Relaxed structures: C

Hydrostatic pressure was applied to C. The atoms and the lattice relaxed at each pressure.

C (P63/mmc), at 2 GPa, relaxed in rev-vdW-DF2 (Quantum ESPRESSO):
{"group": "P6_3/mmc", "cell": {"a": 2.461, "c": 6.337}, "sites": [["C", "2b", 0, 0, 0.25], ["C", "2c", "1/3", "2/3", 0.25]]}

C (P63/mmc), at 2 GPa, relaxed in optB88-vdW (VASP):
{"group": "P6_3/mmc", "cell": {"a": 2.462, "c": 6.429}, "sites": [["C", "2b", 0, 0, 0.25], ["C", "2c", "1/3", "2/3", 0.25]]}

C (P63/mmc), at 2 GPa, relaxed in LDA (SIESTA):
{"group": "P6_3/mmc", "cell": {"a": 2.469, "c": 6.123}, "sites": [["C", "2b", 0, 0, 0.25], ["C", "2c", "1/3", "2/3", 0.25]]}

C (P63/mmc), at 4 GPa, relaxed in rev-vdW-DF2 (Quantum ESPRESSO):
{"group": "P6_3/mmc", "cell": {"a": 2.457, "c": 6.169}, "sites": [["C", "2b", 0, 0, 0.25], ["C", "2c", "1/3", "2/3", 0.25]]}

C (P63/mmc), at 4 GPa, relaxed in optB88-vdW (VASP):
{"group": "P6_3/mmc", "cell": {"a": 2.458, "c": 6.252}, "sites": [["C", "2b", 0, 0, 0.25], ["C", "2c", "1/3", "2/3", 0.25]]}

C (P63/mmc), at 4 GPa, relaxed in LDA (SIESTA):
{"group": "P6_3/mmc", "cell": {"a": 2.465, "c": 5.999}, "sites": [["C", "2b", 0, 0, 0.25], ["C", "2c", "1/3", "2/3", 0.25]]}

C (P63/mmc), at 8 GPa, relaxed in rev-vdW-DF2 (Quantum ESPRESSO):
{"group": "P6_3/mmc", "cell": {"a": 2.45, "c": 5.931}, "sites": [["C", "2b", 0, 0, 0.25], ["C", "2c", "1/3", "2/3", 0.25]]}

C (P63/mmc), at 8 GPa, relaxed in optB88-vdW (VASP):
{"group": "P6_3/mmc", "cell": {"a": 2.451, "c": 6.006}, "sites": [["C", "2b", 0, 0, 0.25], ["C", "2c", "1/3", "2/3", 0.25]]}

C (P63/mmc), at 8 GPa, relaxed in LDA (SIESTA):
{"group": "P6_3/mmc", "cell": {"a": 2.458, "c": 5.813}, "sites": [["C", "2b", 0, 0, 0.25], ["C", "2c", "1/3", "2/3", 0.25]]}
